Relaxed structures: Sc6PtSn2

In Sc6PtSn2, one Sn atom in 12 was replaced by Ga, Cd or Sb. All runs used one cell of 54 atoms, in which the atoms and the lattice relaxed.

Sc6PtSn2 (P31m), relaxed in r2SCAN:
{"group": "P31m", "cell": {"a": 8.021, "c": 3.645}, "sites": [["Pt", "1a", 0, 0, 0.0001], ["Sc", "3c", 0, 0.3861, 0.0001], ["Sc", "3c", 0, 0.751, 0.4999], ["Sn", "2b", "1/3", "2/3", 0.5]]}

Sc6PtSn2 (P31m), relaxed in PBEsol:
{"group": "P31m", "cell": {"a": 7.983, "c": 3.56}, "sites": [["Pt", "1a", 0, 0, 0.0001], ["Sc", "3c", 0, 0.3859, 0.0001], ["Sc", "3c", 0, 0.749, 0.4999], ["Sn", "2b", "1/3", "2/3", 0.4999]]}

Sc6PtSn2 (P31m), relaxed in HSE06:
{"group": "P31m", "cell": {"a": 8.041, "c": 3.623}, "sites": [["Pt", "1a", 0, 0, 0.0002], ["Sc", "3c", 0, 0.3829, 0.0001], ["Sc", "3c", 0, 0.7497, 0.4999], ["Sn", "2b", "1/3", "2/3", 0.4998]]}

Ga substituting for Sn in Sc6PtSn2 (P31m), 1 in 12, relaxed in r2SCAN:
{"group": "R3", "cell": {"a": 13.879, "c": 21.79}, "sites": [["Ga", "3a", 0, 0, 0.5837], ["Pt", "9b", 0.0003, 0.6678, 0.1671], ["Pt", "9b", 0.0012, 0.669, 0.3329], ["Sc", "9b", 0.0741, 0.2012, 0.5024], ["Sc", "9b", 0.0742, 0.2014, 0.6645], ["Sc", "9b", 0.0754, 0.2026, 0.8333], ["Sc", "9b", 0.0762, 0.2052, 0.0004], ["Sc", "9b", 0.0764, 0.2035, 0.3333], ["Sc", "9b", 0.0772, 0.2061, 0.166], ["Sc", "9b", 0.165, 0.75, 0.7494], ["Sc", "9b", 0.1658, 0.7498, 0.5835], ["Sc", "9b", 0.1659, 0.7498, 0.417], ["Sc", "9b", 0.1667, 0.7498, 0.0837], ["Sc", "9b", 0.1672, 0.7508, 0.9165], ["Sc", "9b", 0.169, 0.7485, 0.25], ["Sn", "3a", 0, 0, 0.0835], ["Sn", "3a", 0, 0, 0.2489], ["Sn", "3a", 0, 0, 0.4195], ["Sn", "3a", 0, 0, 0.7471], ["Sn", "3a", 0, 0, 0.9176], ["Sn", "9b", 0.0004, 0.3334, 0.9167], ["Sn", "9b", 0.0014, 0.3338, 0.4167]]}

Ga substituting for Sn in Sc6PtSn2 (P31m), 1 in 12, relaxed in PBEsol:
{"group": "R3", "cell": {"a": 13.806, "c": 21.317}, "sites": [["Ga", "3a", 0, 0, 0.5836], ["Pt", "9b", 0.0003, 0.6659, 0.8339], ["Pt", "9b", 0.0009, 0.6688, 0.3327], ["Sc", "9b", 0.0739, 0.2012, 0.6647], ["Sc", "9b", 0.0741, 0.2014, 0.5023], ["Sc", "9b", 0.0753, 0.2028, 0.8333], ["Sc", "9b", 0.0764, 0.2054, 0.0004], ["Sc", "9b", 0.0765, 0.2036, 0.3332], ["Sc", "9b", 0.0772, 0.2062, 0.166], ["Sc", "9b", 0.1661, 0.7508, 0.7494], ["Sc", "9b", 0.1668, 0.7502, 0.417], ["Sc", "9b", 0.1671, 0.7505, 0.5836], ["Sc", "9b", 0.1679, 0.7504, 0.0836], ["Sc", "9b", 0.1686, 0.7515, 0.9163], ["Sc", "9b", 0.1705, 0.7493, 0.2501], ["Sn", "3a", 0, 0, 0.0834], ["Sn", "3a", 0, 0, 0.2487], ["Sn", "3a", 0, 0, 0.4192], ["Sn", "3a", 0, 0, 0.7475], ["Sn", "3a", 0, 0, 0.9179], ["Sn", "9b", 0.0003, 0.3334, 0.9167], ["Sn", "9b", 0.0015, 0.3338, 0.4167]]}

Ga substituting for Sn in Sc6PtSn2 (P31m), 1 in 12, relaxed in HSE06:
{"group": "R3", "cell": {"a": 13.913, "c": 21.682}, "sites": [["Ga", "3a", 0, 0, 0.2506], ["Pt", "9b", 0.0001, 0.6664, 0.5005], ["Pt", "9b", 0.0004, 0.6658, 0.666], ["Sc", "9b", 0.0763, 0.2028, 0.1688], ["Sc", "9b", 0.0769, 0.2034, 0.3313], ["Sc", "9b", 0.077, 0.2027, 0.4999], ["Sc", "9b", 0.0774, 0.2038, 0.9998], ["Sc", "9b", 0.0784, 0.2066, 0.6674], ["Sc", "9b", 0.0791, 0.2074, 0.8326], ["Sc", "9b", 0.1653, 0.7502, 0.4164], ["Sc", "9b", 0.1666, 0.7503, 0.0834], ["Sc", "9b", 0.167, 0.7498, 0.7502], ["Sc", "9b", 0.1672, 0.7502, 0.2502], ["Sc", "9b", 0.1676, 0.7508, 0.5831], ["Sc", "9b", 0.1697, 0.7495, 0.9168], ["Sn", "3a", 0, 0, 0.0866], ["Sn", "3a", 0, 0, 0.4127], ["Sn", "3a", 0, 0, 0.585], ["Sn", "3a", 0, 0, 0.7504], ["Sn", "3a", 0, 0, 0.9151], ["Sn", "9b", 0, 0.3341, 0.25], ["Sn", "9b", 0.0014, 0.3338, 0.0834]]}

Cd substituting for Sn in Sc6PtSn2 (P31m), 1 in 12, relaxed in r2SCAN:
{"group": "R3", "cell": {"a": 13.909, "c": 21.824}, "sites": [["Cd", "3a", 0, 0, 0.2502], ["Pt", "9b", 0.0008, 0.6671, 0.6668], ["Pt", "9b", 0.0026, 0.6676, 0.1665], ["Sc", "9b", 0.0747, 0.2016, 0.0001], ["Sc", "9b", 0.0757, 0.2049, 0.8326], ["Sc", "9b", 0.0757, 0.2024, 0.4998], ["Sc", "9b", 0.0762, 0.2067, 0.168], ["Sc", "9b", 0.0765, 0.2066, 0.3322], ["Sc", "9b", 0.0766, 0.2059, 0.6673], ["Sc", "9b", 0.1653, 0.7507, 0.9166], ["Sc", "9b", 0.1655, 0.7497, 0.4168], ["Sc", "9b", 0.1658, 0.7492, 0.5828], ["Sc", "9b", 0.1665, 0.7494, 0.7509], ["Sc", "9b", 0.1668, 0.7496, 0.2505], ["Sc", "9b", 0.1671, 0.7502, 0.0824], ["Sn", "3a", 0, 0, 0.0881], ["Sn", "3a", 0, 0, 0.4121], ["Sn", "3a", 0, 0, 0.5848], ["Sn", "3a", 0, 0, 0.7497], ["Sn", "3a", 0, 0, 0.9151], ["Sn", "9b", 0.0008, 0.3335, 0.0833], ["Sn", "9b", 0.0022, 0.3341, 0.5833]]}

Cd substituting for Sn in Sc6PtSn2 (P31m), 1 in 12, relaxed in PBEsol:
{"group": "R3", "cell": {"a": 13.83, "c": 21.367}, "sites": [["Cd", "3a", 0, 0, 0.25], ["Pt", "9b", 0.0012, 0.6677, 0.6669], ["Pt", "9b", 0.0025, 0.6678, 0.1664], ["Sc", "9b", 0.0748, 0.2019, 0.0001], ["Sc", "9b", 0.0755, 0.2048, 0.8326], ["Sc", "9b", 0.0756, 0.2027, 0.4999], ["Sc", "9b", 0.076, 0.206, 0.3323], ["Sc", "9b", 0.0762, 0.2064, 0.1679], ["Sc", "9b", 0.0768, 0.206, 0.6672], ["Sc", "9b", 0.1661, 0.751, 0.9167], ["Sc", "9b", 0.167, 0.7506, 0.4169], ["Sc", "9b", 0.1671, 0.7498, 0.5827], ["Sc", "9b", 0.1679, 0.7501, 0.7509], ["Sc", "9b", 0.1679, 0.7504, 0.2506], ["Sc", "9b", 0.1682, 0.7508, 0.0823], ["Sn", "3a", 0, 0, 0.0875], ["Sn", "3a", 0, 0, 0.4129], ["Sn", "3a", 0, 0, 0.5849], ["Sn", "3a", 0, 0, 0.7496], ["Sn", "3a", 0, 0, 0.915], ["Sn", "9b", 0.0007, 0.3335, 0.0833], ["Sn", "9b", 0.0018, 0.3341, 0.5833]]}

Cd substituting for Sn in Sc6PtSn2 (P31m), 1 in 12, relaxed in HSE06:
{"group": "R3", "cell": {"a": 13.944, "c": 21.712}, "sites": [["Cd", "3a", 0, 0, 0.5836], ["Pt", "9b", 0.0007, 0.6669, 0], ["Pt", "9b", 0.0012, 0.6668, 0.5], ["Sc", "9b", 0.0765, 0.2022, 0.3333], ["Sc", "9b", 0.0768, 0.2023, 0.8332], ["Sc", "9b", 0.0778, 0.2075, 0.5014], ["Sc", "9b", 0.0784, 0.2078, 0.6654], ["Sc", "9b", 0.0785, 0.2068, 0.1656], ["Sc", "9b", 0.0785, 0.2074, 0.0009], ["Sc", "9b", 0.166, 0.7507, 0.75], ["Sc", "9b", 0.1662, 0.7512, 0.25], ["Sc", "9b", 0.1667, 0.7503, 0.9162], ["Sc", "9b", 0.1673, 0.7498, 0.0841], ["Sc", "9b", 0.1673, 0.7498, 0.5838], ["Sc", "9b", 0.1673, 0.7506, 0.4161], ["Sn", "3a", 0, 0, 0.0833], ["Sn", "3a", 0, 0, 0.2476], ["Sn", "3a", 0, 0, 0.4216], ["Sn", "3a", 0, 0, 0.7449], ["Sn", "3a", 0, 0, 0.9192], ["Sn", "9b", 0.0013, 0.3337, 0.4167], ["Sn", "9b", 0.0021, 0.334, 0.9166]]}

Sb substituting for Sn in Sc6PtSn2 (P31m), 1 in 12, relaxed in r2SCAN:
{"group": "R3", "cell": {"a": 13.824, "c": 22.077}, "sites": [["Pt", "9b", 0.0003, 0.6686, 0.3334], ["Pt", "9b", 0.0004, 0.6654, 0.8332], ["Sb", "3a", 0, 0, 0.5834], ["Sc", "9b", 0.0725, 0.1986, 0.6679], ["Sc", "9b", 0.0739, 0.1993, 0.4992], ["Sc", "9b", 0.0756, 0.2055, 0.835], ["Sc", "9b", 0.0765, 0.2065, 0], ["Sc", "9b", 0.0767, 0.2065, 0.166], ["Sc", "9b", 0.0771, 0.2063, 0.3319], ["Sc", "9b", 0.1642, 0.7502, 0.5838], ["Sc", "9b", 0.1653, 0.7487, 0.4174], ["Sc", "9b", 0.1654, 0.7505, 0.7496], ["Sc", "9b", 0.166, 0.7481, 0.2501], ["Sc", "9b", 0.1664, 0.7503, 0.9161], ["Sc", "9b", 0.1669, 0.7496, 0.083], ["Sn", "3a", 0, 0, 0.0828], ["Sn", "3a", 0, 0, 0.2471], ["Sn", "3a", 0, 0, 0.4114], ["Sn", "3a", 0, 0, 0.7557], ["Sn", "3a", 0, 0, 0.9195], ["Sn", "9b", 0.0005, 0.331, 0.5833], ["Sn", "9b", 0.0014, 0.3337, 0.4167]]}

Sb substituting for Sn in Sc6PtSn2 (P31m), 1 in 12, relaxed in PBEsol:
{"group": "R3", "cell": {"a": 13.773, "c": 21.525}, "sites": [["Pt", "9b", 0.0007, 0.6682, 0.9999], ["Pt", "9b", 0.0008, 0.6656, 0.5], ["Sb", "3a", 0, 0, 0.2501], ["Sc", "9b", 0.0731, 0.1995, 0.3346], ["Sc", "9b", 0.0738, 0.1997, 0.1657], ["Sc", "9b", 0.0758, 0.2052, 0.6665], ["Sc", "9b", 0.0759, 0.2061, 0.5013], ["Sc", "9b", 0.0766, 0.206, 0.8331], ["Sc", "9b", 0.0774, 0.2069, 0.9988], ["Sc", "9b", 0.1657, 0.7507, 0.2502], ["Sc", "9b", 0.1664, 0.7495, 0.0842], ["Sc", "9b", 0.1668, 0.7508, 0.4162], ["Sc", "9b", 0.1676, 0.7488, 0.9167], ["Sc", "9b", 0.1677, 0.751, 0.5831], ["Sc", "9b", 0.1677, 0.7502, 0.7497], ["Sn", "3a", 0, 0, 0.0778], ["Sn", "3a", 0, 0, 0.4223], ["Sn", "3a", 0, 0, 0.5849], ["Sn", "3a", 0, 0, 0.7499], ["Sn", "3a", 0, 0, 0.915], ["Sn", "9b", 0.0006, 0.3312, 0.25], ["Sn", "9b", 0.0008, 0.3335, 0.0833]]}

Sb substituting for Sn in Sc6PtSn2 (P31m), 1 in 12, relaxed in HSE06:
{"group": "R3", "cell": {"a": 13.85, "c": 21.993}, "sites": [["Pt", "9b", 0.0001, 0.6676, 0.3335], ["Pt", "9b", 0.0009, 0.6673, 0.1664], ["Sb", "3a", 0, 0, 0.5835], ["Sc", "9b", 0.0747, 0.1991, 0.668], ["Sc", "9b", 0.0755, 0.1995, 0.4992], ["Sc", "9b", 0.0782, 0.2065, 0.8351], ["Sc", "9b", 0.0785, 0.2069, 0.3316], ["Sc", "9b", 0.0788, 0.2081, 0.166], ["Sc", "9b", 0.0791, 0.2077, 0.0002], ["Sc", "9b", 0.1652, 0.7509, 0.5838], ["Sc", "9b", 0.1663, 0.7508, 0.7498], ["Sc", "9b", 0.1666, 0.7495, 0.4173], ["Sc", "9b", 0.1667, 0.75, 0.9161], ["Sc", "9b", 0.1669, 0.7485, 0.2501], ["Sc", "9b", 0.1678, 0.7495, 0.0829], ["Sn", "3a", 0, 0, 0.083], ["Sn", "3a", 0, 0, 0.2462], ["Sn", "3a", 0, 0, 0.411], ["Sn", "3a", 0, 0, 0.7562], ["Sn", "3a", 0, 0, 0.9202], ["Sn", "9b", 0.0006, 0.3312, 0.5834], ["Sn", "9b", 0.0014, 0.3335, 0.4166]]}
